Computed properties of Cs2RbCoO6 (Fm-3m)

Cs2RbCoO6 was modelled from Cs2KIrO6 (Fm-3m) by replacing K by Rb, then replacing Ir by Co.

We optimised the atoms and lattice with plane-wave r2SCAN in VASP, keeping the symmetry. We then ran the hybrid HSE06 (VASP) on the result. For comparison we relaxed it with PBEsol (GPAW).

Computing times, on virtual CPUs of a shared AMD EPYC server
Method | k-points | One run
r2SCAN (VASP) | 6×6×6 | not given
r2SCAN (GPAW) | 6×6×6 | 5.1 min on 8 CPUs
PBEsol (GPAW) | 6×6×6 | 1.8 min on 6 CPUs
TASK (VASP) | 6×6×6 | not given
r2SCAN+SOC (VASP) | 6×6×6 | not given
HSE06 (VASP) | 3×3×3 | not given
HSEsol (VASP) | 3×3×3 | not given
One run is the wall time to compute the 10-atom cell from scratch, at fixed geometry with those k-points, plus any analysis of its bands, orbitals and charges, which differs between methods.

A machine-learned potential finds that this structure, once disturbed, distorts and gains at least 27 meV per atom. Under r2SCAN, the cell relaxed in another spin state than its last run found. The relaxed state has a net moment of 0.1 μB per cell, against 6.0, and lies 1.584 eV per cell higher. The spins were started parallel, and another order may lie lower. A review of the runs doubts the spin moment per atom, band gap, formation energy and volume per atom from LDA (SIESTA), as the run may have ended in a false, metastable or unconverged electronic or spin state.

The crystal is cubic (Fm-3m). Its primitive cell in extended XYZ format, in Å:
10
Lattice="0 4.5724 4.5724 4.5724 0 4.5724 4.5724 4.5724 0" pbc="T T T"
O 2.791 4.572 4.572
O 6.354 4.572 4.572
O 4.572 2.791 4.572
O 4.572 6.354 4.572
O 4.572 4.572 2.791
O 4.572 4.572 6.354
Rb 0 0 0
Cs 2.286 2.286 2.286
Cs 6.859 6.859 6.859
Co 4.572 4.572 4.572

At 0 K, the machine-learned potential PET-OMat-S finds it unstable, with imaginary vibration at the zone centre (down to 192i cm⁻¹).

Property | Method and value
Band gap (eV) | r2SCAN gives 0.41, HSE06 gives 1.01, PBEsol gives 0.25
Formation energy (eV/atom) | r2SCAN gives −0.894, PBEsol gives −0.758
Spin moment per atom (μB) | r2SCAN gives 0.60, HSE06 gives 0.60, PBEsol gives 0.60
Volume per atom (Å³) | r2SCAN gives 19.12, PBEsol gives 18.75

In r2SCAN the valence edge is mainly O p; the conduction edge is mainly Co d and O p. Local-orbital LDA in the program SIESTA disagrees on the spin moment per atom, giving 0.13 μB.